Trigonal TiRu4Ir3 from first principles

This crystal was modelled from MoRu4Ir3 (P3m1; itself made from Ru by substitution) by replacing Mo by Ti.

PBEsol: plane-wave DFT (GPAW), gave the structure
MACE-MPA-0: machine-learned potential, relaxed for itself
optB88-vdW: plane-wave DFT (VASP), relaxed for itself

Computing times, on virtual CPUs of a shared server
Method | k-points | One run
PBEsol (GPAW) | 16×16×2 | 2 min on 6 CPUs
optB88-vdW (VASP) | 16×16×2 | not given
rSCAN (VASP) | 16×16×2 | not given
MACE-MPA-0 | n/a | under 1 s on 1 CPU
One run is the wall time to compute the 8-atom cell from scratch, at fixed geometry with those k-points, plus any analysis of its bands, orbitals and charges, which differs between methods.

A machine-learned potential finds that this structure, once disturbed, distorts and gains at least 18 meV per atom. The density of states is a broadened average over interpolated bands, and can be 20% or more from the value at the Fermi level itself.

The crystal is trigonal (P3m1). Its primitive cell in extended XYZ format, in Å:
8
Lattice="2.7152 0 0 -1.3576 2.3514 0 0 0 17.3381" pbc="T T T"
Ti 0 0 11.939
Ru 1.358 0.784 1.125
Ru 0 0 3.197
Ru 1.358 0.784 9.727
Ru 1.358 0.784 14.133
Ir 1.358 0.784 5.346
Ir 0 0 7.59
Ir 0 0 16.296

At 0 K, MACE-MPA-0 finds no imaginary vibration in a supercell of 32 atoms.

Formation energy (eV/atom): PBEsol gives −0.044, MACE-MPA-0 gives −0.044, optB88-vdW gives −0.060
Volume per atom (Å³): PBEsol gives 13.84, MACE-MPA-0 gives 14.19, optB88-vdW gives 14.37
Bulk modulus (GPa): MACE-MPA-0 gives 314
Density of states at E_F (states/eV per atom): PBEsol gives 1.05, optB88-vdW gives 1.07

It has no band gap in PBEsol, and the states at the Fermi level are mainly Ru d and Ir d.